HfTaTeSSe2 (Pm)

HfTaTeSSe2 was built from HfTaS2Se2 (Cm; itself made from HfS2 by substitution) by making a 1 + 1 superlattice of S and Te (100) planes ({0001} on the underlying hexagonal axes).

Method
Our DFT code relaxed the cell in r2SCAN+rVV10, with our DFT code's soft PAW datasets, plane waves to 500 eV, Gaussian smearing of 0.1 eV. That geometry also served for the hybrid HSE06 (our DFT code). A copy was also relaxed with rVV10 (our DFT code).

Computing times, on virtual CPUs of a shared AMD EPYC server
Method | k-points | One run
r2SCAN+rVV10 (our DFT code) | 8×5×3 | 1.9 min on 2 CPUs
r2SCAN+rVV10 (VASP) | 8×5×3 | not given
rVV10 (our DFT code) | 8×5×3 | 2.4 min on 1 CPU
r2SCAN (VASP) | 8×5×3 | not given
HSE06 (our DFT code) | 8×5×3 | 1.8 min on 8 CPUs
One run is the wall time to compute the 12-atom cell from scratch, at fixed geometry with those k-points, plus any analysis of its bands, orbitals and charges, which differs between methods.

The formation energy's elemental references include the S8 molecule. HSE06 tends to make a metal's bands too wide and its moments too large, so a GGA is often nearer to measurement. The density of states is a broadened average over interpolated bands, and can be 20% or more from the value at the Fermi level itself.

Properties
Property | r2SCAN+rVV10 | HSE06 | rVV10
Formation energy (eV/atom) | −1.127 | n/a | −0.937
Volume per atom (Å³) | 24.01 | n/a | 24.64
Density of states within 0.4 eV of E_F (states/eV per atom) | 0.43 | 0.36 | 0.47

It has no band gap in r2SCAN+rVV10. It has none in HSE06 either.

Structure
The crystal is monoclinic (Pm). Its primitive cell in extended XYZ format, in Å:
12
Lattice="0 -3.6199 0 -6.2857 0 0.0106 -0.0325 0 -12.6614" pbc="T T T"
Te -1.055 -1.81 -7.995
Te -4.231 0 -8.004
S -4.136 0 -1.571
S -1.11 -1.81 -1.593
Se -5.232 -1.81 -11.213
Se -2.059 0 -4.535
Se -2.152 0 -11.221
Se -5.302 -1.81 -4.555
Hf -3.158 -1.81 -6.075
Hf -6.283 0 -0.191
Ta -6.298 0 -6.128
Ta -3.147 -1.81 -0.151